Relaxed structures: MgZn3Sn2Si2N8

A uniaxial stress strained MgZn3Sn2Si2N8 along [100]. Positive strain is tensile. Indices refer to the conventional cell of the ordered crystal (C2). On the tetragonal axes of the simpler crystal in which Zn and Mg aren't told apart, [100] is of the type <110>. The atoms and the rest of the lattice relaxed, so that the only stress is the imposed one.

MgZn3Sn2Si2N8 (C2), -1.2% uniaxial strain along [100], relaxed in PBE (VASP):
{"group": "C2", "cell": {"a": 6.523, "b": 9.03, "c": 6.597, "beta": 90.03}, "sites": [["Mg", "2b", 0, 0.501, 0.5], ["N", "4c", 0.0016, 0.1114, 0.2795], ["N", "4c", 0.0018, 0.6125, 0.7797], ["N", "4c", 0.2211, 0.3878, 0.0033], ["N", "4c", 0.2217, 0.8865, 0.5], ["Si", "2a", 0, 0.5021, 0], ["Si", "2b", 0, 0.9982, 0.5], ["Sn", "4c", 0.2498, 0.7506, 0.2475], ["Zn", "2a", 0, 0.0004, 0], ["Zn", "4c", 0.25, 0.7504, 0.749]]}

MgZn3Sn2Si2N8 (C2), +1.2% uniaxial strain along [100], relaxed in PBE (VASP):
{"group": "C2", "cell": {"a": 6.681, "b": 8.895, "c": 6.608, "beta": 90.03}, "sites": [["Mg", "2a", 0, 0.0012, 0], ["N", "4c", 0.0011, 0.3873, 0.2207], ["N", "4c", 0.0015, 0.8871, 0.7208], ["N", "4c", 0.2198, 0.1115, 0.497], ["N", "4c", 0.2199, 0.6125, 0.0002], ["Si", "2a", 0, 0.5019, 0], ["Si", "2b", 0, 0.9986, 0.5], ["Sn", "4c", 0.2491, 0.7506, 0.2525], ["Zn", "2b", 0, 0.4997, 0.5], ["Zn", "4c", 0.2496, 0.7504, 0.7508]]}

MgZn3Sn2Si2N8 (C2), +2.4% uniaxial strain along [100], relaxed in PBE (VASP):
{"group": "C2", "cell": {"a": 6.76, "b": 8.825, "c": 6.613, "beta": 90.04}, "sites": [["Mg", "2a", 0, 0.0022, 0], ["N", "4c", 0.0007, 0.3867, 0.2208], ["N", "4c", 0.0014, 0.887, 0.721], ["N", "4c", 0.219, 0.612, 0.0003], ["N", "4c", 0.2192, 0.1112, 0.4972], ["Si", "2a", 0, 0.502, 0], ["Si", "2b", 0, 0.9989, 0.5], ["Sn", "4c", 0.2487, 0.7512, 0.2524], ["Zn", "2b", 0, 0.4994, 0.5], ["Zn", "4c", 0.2494, 0.7506, 0.7507]]}

MgZn3Sn2Si2N8 (C2), +2.4% uniaxial strain along [100], other dimensions held, relaxed in PBE (VASP):
{"group": "C2", "cell": {"a": 6.76, "b": 8.964, "c": 6.602, "beta": 90.0}, "sites": [["Mg", "2a", 0, 0.0021, 0], ["N", "4c", 0.0004, 0.3868, 0.2207], ["N", "4c", 0.001, 0.8868, 0.7208], ["N", "4c", 0.2187, 0.6121, 0.0005], ["N", "4c", 0.2187, 0.1112, 0.4975], ["Si", "2a", 0, 0.5021, 0], ["Si", "2b", 0, 0.9989, 0.5], ["Sn", "4c", 0.2488, 0.7512, 0.2524], ["Zn", "2b", 0, 0.4994, 0.5], ["Zn", "4c", 0.2495, 0.7506, 0.7507]]}
